Relaxed structures: BaAu2SiS3Se

The amount of P in BaAu2SiS3Se was varied, by putting it in place of one S atom (site 3 of 3) in cells of 32 and 16 atoms. In each cell the atoms and the lattice relaxed.

BaAu2SiS3Se (P1), relaxed in PBEsol:
8
Lattice="6.3278 -0.007 0.0176 3.069 5.5375 0.0362 3.1717 -0.3336 5.5362" pbc="T T T"
Se 4.342 2.635 0.936
Au 6.324 3.714 1.872
S 8.201 0.8 2.779
Si 9.394 2.588 2.87
S 8.262 4.422 2.93
Au 6.239 1.573 3.784
S 4.29 2.531 4.625
Ba 12.545 5.181 5.577

P substituting for S (site 3 of 3) in BaAu2SiS3Se (P1), 8.33% P, relaxed in r2SCAN:
32
Lattice="6.4294 5.2673 5.5494 -6.4894 5.106 5.5408 -6.4489 -6.0627 5.6162" pbc="T T T"
Si -3.238 2.471 2.779
S -1.183 -1.136 2.968
Au 0.003 1.537 3.805
S -5.289 -3.151 4.616
S -2.045 2.382 4.578
Ba -3.319 -0.438 5.638
Se -5.288 2.187 6.487
Se 1.237 2.315 6.567
Au -3.262 3.219 7.39
Au -6.313 -2.346 7.529
Au 2.965 3.854 7.747
P 1.862 6.006 7.948
S -7.808 0.404 8.247
S -1.293 0.399 8.346
S -4.489 5.95 8.332
Si -6.562 2.144 8.403
Si -0.112 2.193 8.41
S -1.316 3.966 8.445
Si -3.252 7.703 8.466
S -4.365 -1.649 8.61
Au -9.788 1.169 9.207
Au 0.009 6.535 9.244
Au -3.303 1.12 9.35
S -5.327 1.993 10.156
S -1.997 7.569 10.191
Ba -6.607 -0.93 11.074
Ba -0.051 -0.814 11.143
Ba -3.333 4.722 11.125
Se -8.471 1.738 12.14
Se -1.882 1.898 12.098
Au -6.392 2.693 13.058
S -4.435 3.493 14.056

P substituting for S (site 3 of 3) in BaAu2SiS3Se (P1), 8.33% P, relaxed in PBEsol:
32
Lattice="6.3886 5.0796 5.328 -6.4978 4.9703 5.3332 -6.4155 -5.9647 5.5129" pbc="T T T"
Si -3.268 2.429 2.708
S -1.182 -1.111 2.888
Au -0.008 1.463 3.662
S -2.026 2.338 4.484
S -5.247 -3.098 4.565
Ba -3.27 -0.464 5.469
Se -5.268 2.066 6.23
Se 1.23 2.125 6.281
Au -3.248 3.097 7.148
Au -6.306 -2.362 7.298
Au 2.9 3.698 7.511
P 1.78 5.798 7.69
S -7.792 0.29 7.987
S -4.522 5.715 7.97
S -1.311 0.268 8.082
Si -6.555 2.042 8.141
Si -0.112 2.057 8.133
Si -3.293 7.481 8.121
S -1.296 3.853 8.177
S -4.366 -1.631 8.358
Au -9.771 1.091 8.919
Au -0.101 6.355 8.941
Au -3.308 1.021 9.076
S -5.32 1.888 9.904
S -2.084 7.355 9.882
Ba -0.13 10.01 10.639
Ba -3.342 4.504 10.734
Ba -6.558 -1.008 10.762
Se -8.454 1.604 11.707
Se -1.93 1.699 11.683
Au -6.382 2.553 12.641
S -4.441 3.388 13.639

P substituting for S (site 3 of 3) in BaAu2SiS3Se (P1), 16.7% P, relaxed in r2SCAN:
16
Lattice="-3.2327 0.3862 -5.6376 3.1926 -5.3766 0.118 -6.5639 -6.0951 5.748" pbc="T T T"
Se -1.897 -2.381 -4.598
P -4.54 -4.39 -3.235
Si -3.279 -2.627 -2.761
S -1.28 -6.199 -2.514
Au -6.427 -3.81 -2.023
Au -0.09 -3.529 -1.702
S -2.143 -2.692 -0.933
S -5.249 -8.311 -0.827
Ba -3.489 -5.551 0.051
Ba 3.13 -5.39 0.141
Se -2.151 -8.368 1.223
Au -6.448 -7.473 2.11
Au -0.234 -7.087 2.319
S -4.619 -10.295 3.077
Si -3.373 -8.547 3.157
S -4.54 -6.759 3.254

P substituting for S (site 3 of 3) in BaAu2SiS3Se (P1), 16.7% P, relaxed in PBEsol:
16
Lattice="-3.2147 0.4306 -5.458 3.2015 -5.3041 0.1462 -6.5155 -6.0064 5.6121" pbc="T T T"
Se -1.884 -2.317 -4.483
P -4.501 -4.305 -3.1
Si -3.252 -2.542 -2.63
S -1.239 -6.032 -2.352
Au -6.4 -3.715 -1.904
Au -0.073 -3.477 -1.635
S -2.091 -2.613 -0.812
S -5.196 -8.148 -0.689
Ba -3.452 -5.445 0.09
Ba 3.122 -5.329 0.169
Se -2.104 -8.238 1.163
Au -6.388 -7.326 2.094
Au -0.193 -6.992 2.283
S -4.572 -10.169 2.99
Si -3.325 -8.416 3.099
S -4.479 -6.614 3.219
